Relaxed structures: Fe6CdSi

In Fe6CdSi, the spins of the Fe atoms were started parallel, alternating in sign from one plane of Fe to the next, or absent. Indices refer to the conventional cell of the ordered crystal (R-3m). The atoms, the lattice and the sizes of the moments relaxed in each state.

Fe6CdSi (R-3m), spins ferromagnetic, relaxed in PBEsol (GPAW):
{"group": "R-3m", "cell": {"a": 4.057, "c": 20.035}, "sites": [["Cd", "3a", 0, 0, 0], ["Fe", "6c", 0, 0, 0.129], ["Fe", "6c", 0, 0, 0.2491], ["Fe", "6c", 0, 0, 0.3845], ["Si", "3b", 0, 0, 0.5]]}

Fe6CdSi (R-3m), no spin, relaxed in PBEsol (GPAW) (doubtful):
{"group": "R-3m", "cell": {"a": 3.923, "c": 20.496}, "sites": [["Cd", "3a", 0, 0, 0], ["Fe", "6c", 0, 0, 0.1347], ["Fe", "6c", 0, 0, 0.2508], ["Fe", "6c", 0, 0, 0.3917], ["Si", "3b", 0, 0, 0.5]]}
